Computed properties of Ti2Ni4CdGa (P4/mmm)

Ti2Ni4CdGa was modelled from Ti2Ni4InGa (P4/mmm; itself made from Ni2MnGa by substitution) by replacing In by Cd.

We optimised the atoms and lattice with plane-wave r2SCAN in our DFT code, keeping the symmetry. For comparison we relaxed it with the hybrid HSE06 (our DFT code) and PBEsol (our DFT code).

Computing times, on virtual CPUs of a shared AMD EPYC server
Method | k-points | One run
r2SCAN (our DFT code) | 9×9×6 | 47 s on 1 CPU
PBEsol (our DFT code) | 9×9×6 | 44 s on 1 CPU
r2SCAN (our DFT code, second run) | 9×9×6 | 30 s on 1 CPU
MS1 (VASP) | 9×9×6 | not given
HSEsol (our DFT code) | 7×7×5 | 51 s on 4 CPUs
HSE06 (our DFT code) | 7×7×5 | 52 s on 4 CPUs
One run is the wall time to compute the 8-atom cell from scratch, at fixed geometry with those k-points, plus any analysis of its bands, orbitals and charges, which differs between methods.

The properties listed below are for a state with no moment on Ni. HSE06 tends to make a metal's bands too wide and its moments too large, so a GGA is often nearer to measurement. The density of states is a broadened average over interpolated bands, and can be 20% or more from the value at the Fermi level itself. A review of the runs doubts the density of states from HSE06 (our DFT code) and HSEsol (our DFT code), as the k-mesh, or the interpolation on it, may be too coarse.

The crystal is tetragonal (P4/mmm). Its primitive cell in POSCAR format:
Ti2Ni4CdGa
1.0
4.196 0 0
0 4.196 0
0 0 6.0156
Ti Ni Ga Cd
2 4 1 1
Direct
0 0 0
0 0 0.5
0 0.5 0.2688
0.5 0 0.2688
0 0.5 0.7312
0.5 0 0.7312
0.5 0.5 0.5
0.5 0.5 0

At 0 K, r2SCAN finds no imaginary vibration at the zone centre, though the machine-learned potential PET-OMat-S finds a vibration that is very soft or unstable.

Property | Method and value
Formation energy (eV/atom) | r2SCAN gives −0.242, HSE06 gives −0.239, PBEsol gives −0.278
Volume per atom (Å³) | r2SCAN gives 13.24, HSE06 gives 13.23, PBEsol gives 13.05
Bulk modulus (GPa) | PBEsol gives 165
Density of states at E_F (states/eV per atom) | r2SCAN gives 0.97, HSE06 gives 0.51, PBEsol gives 1.01
Shear modulus (GPa) | PBEsol gives 40
Debye temperature from elasticity (K) | PBEsol gives 317

It has no band gap in r2SCAN, and the states at the Fermi level are mainly Ti d and Ni d. It has none in HSEsol or HSE06 either.